Relaxed structures: AgCu4In

In AgCu4In, every Cu atom was replaced by Ni or Au. Each began in the structure of AgCu4In, and the atoms and the lattice relaxed within its symmetry.

AgNi4In (P-6m2), held on the lattice of AgCu4In, relaxed in PBEsol (VASP):
{"group": "P-6m2", "cell": {"a": 4.333, "c": 5.185}, "sites": [["Ag", "1b", 0, 0, 0.5], ["In", "1c", "1/3", "2/3", 0], ["Ni", "1a", 0, 0, 0], ["Ni", "1d", "1/3", "2/3", 0.5], ["Ni", "2i", "2/3", "1/3", 0.2566]]}
